Computed properties of Mo3Co3SnGeSi2 (Pm)

Mo3Co3SnGeSi2 was derived from Mo3Co3Ge2Si2 (Pm; itself made from Co3Ge2 by substitution) by replacing 50% of the Ge by Sn in an ordered pattern.

Structure relaxed by r2SCAN in our DFT code. Relaxed separately: PBEsol (our DFT code) and the machine-learned potential PET-OMat-S.

Computing times, on virtual CPUs of a shared Intel Xeon (Granite Rapids) server
Method | k-points | One run
r2SCAN (our DFT code) | 5×8×4 | 2.9 min on 2 CPUs
r2SCAN (GPAW) | 5×8×4 | not given
PBEsol (our DFT code) | 5×8×4 | 2.8 min on 1 CPU
r2SCAN+rVV10 (our DFT code) | 5×8×4 | 3.2 min on 2 CPUs
PET-OMat-S | n/a | under 1 s on 1 CPU
One run is the wall time to compute the 10-atom cell from scratch, at fixed geometry with those k-points, plus any analysis of its bands, orbitals and charges, which differs between methods.

The properties listed below are for a state with no moment on Co. The density of states is a broadened average over interpolated bands, and can be 20% or more from the value at the Fermi level itself. The k-mesh alone can make changes of about 3% in the density of states, so its trend here is hardly resolved.

data_Mo3Co3SnGeSi2
_symmetry_space_group_name_H-M 'Pm'
_symmetry_Int_Tables_number 6
_cell_length_a 5.951
_cell_length_b 3.507
_cell_length_c 6.966
_cell_angle_alpha 90
_cell_angle_beta 91.43
_cell_angle_gamma 90
loop_
_atom_site_label
_atom_site_fract_x
_atom_site_fract_y
_atom_site_fract_z
Si1 0.4932 0.5 0.8189
Si2 0.5389 0 0.3133
Co1 0.7296 0 0.7188
Co2 0.4491 0 0.9989
Co3 0.5602 0.5 0.5022
Sn1 0.0402 0 0.9614
Ge1 0.9387 0.5 0.5204
Mo1 0.2746 0 0.6032
Mo2 0.2226 0.5 0.2524
Mo3 0.7529 0.5 0.1437

At 0 K, PET-OMat-S finds a vibration that is very soft or unstable.

Method | Formation energy (eV/atom) | Volume per atom (Å³) | Bulk modulus (GPa) | Density of states within 0.4 eV of E_F (states/eV per atom)
r2SCAN | −0.010 | 14.53 | n/a | 0.82
PBEsol | −0.151 | 14.35 | n/a | 0.91
PET-OMat-S | −0.108 | 14.77 | 175 | n/a

It has no band gap in r2SCAN, and the states at the Fermi level are mainly Co d and Mo d.